Ta2WVC4 (Pmm2)

This crystal was modelled from Ta2MoVC4 (Pmm2; itself made from WMoC2 by substitution) by replacing Mo by W.

Structure relaxed by PBEsol in a DFT program. Relaxed separately: the machine-learned potential SevenNet-l3i5.

Computing times, on virtual CPUs of a shared AMD EPYC server
Method | k-points | One run
PBEsol | 13×7×8 | 69 s on 1 CPU
r2SCAN | 13×7×8 | 1.7 min on 1 CPU
HSE06 | 11×6×7 | 3.4 min on 4 CPUs
HISS | 11×6×7 | 2.3 min on 4 CPUs
SevenNet-l3i5 | n/a | under 1 s on 1 CPU
PBEsol+DMFT (w2dynamics) | 14×8×8 | not given
One run is the wall time to compute the 8-atom cell from scratch, at fixed geometry with those k-points, plus any analysis of its bands, orbitals and charges, which differs between methods. DMFT's k-points and times are for primitive cells, which can have fewer atoms, and one run covers its bands and all the iterations of its loop.

The formation energy's elemental references include diamond-cubic C. The resistivity is only the part that phonons cause in a perfect, ordered crystal, by the Boltzmann equation with harmonic phonons and no thermal expansion. In tests, half of 74 compounds measured 1.1 to 2 times r2SCAN's value, or 1.2 to 2.1 times PBEsol's, in part from their defects. A quarter measured more, carbides often several times as much, and a few about a third less than was computed. Spin-orbit coupling is left out, and can matter with Ta or W: in tests with Ta, W, Re, Ir and Pt, leaving it out put the resistivity 4 to 36% low. With a mean free path under about 3 nm a real metal's resistivity begins to saturate. That is left out, and may be why PBEsol puts titanium's and vanadium's about 25% high. The mean over directions is the inverse of the mean conductivity, and is near a polycrystal's value.

The crystal is orthorhombic (Pmm2). Its primitive cell in extended XYZ format, in Å:
8
Lattice="2.9503 0 0 0 5.6094 0 0 0 5.0837" pbc="T T T"
C 0 4.204 5.028
C 1.475 4.181 2.601
C 0 1.405 5.028
C 1.475 1.428 2.601
V 1.475 2.805 4.227
W 1.475 0 4.238
Ta 0 0 1.713
Ta 0 2.805 1.677

At 0 K, PBEsol finds no imaginary vibration in a supercell of 128 atoms, though r2SCAN in a DFT program finds an imaginary vibration in a supercell of 128 atoms, which may only come from too few k-points.

Property | Method and value
Formation energy (eV/atom) | PBEsol gives −0.196, SevenNet-l3i5 gives −0.210
Volume per atom (Å³) | PBEsol gives 10.52, SevenNet-l3i5 gives 10.73
Resistivity from phonons at 300 K (mean over directions), in μΩ cm | PBEsol gives 68.1
Bulk modulus (GPa) | PBEsol gives 325, SevenNet-l3i5 gives 247

It has no band gap in PBEsol, and the states at the Fermi level are mainly Ta d and V d. It has none in HSE06 or HISS either. Dynamical mean-field theory (PBEsol+DMFT in w2dynamics; U = 4.9 eV and J = 0.64 eV on V d) describes the paramagnet at 600 K. Such results depend on U and J. The paramagnet is a Fermi liquid. It has a mass enhancement of 1.1 and no large unscreened d moment.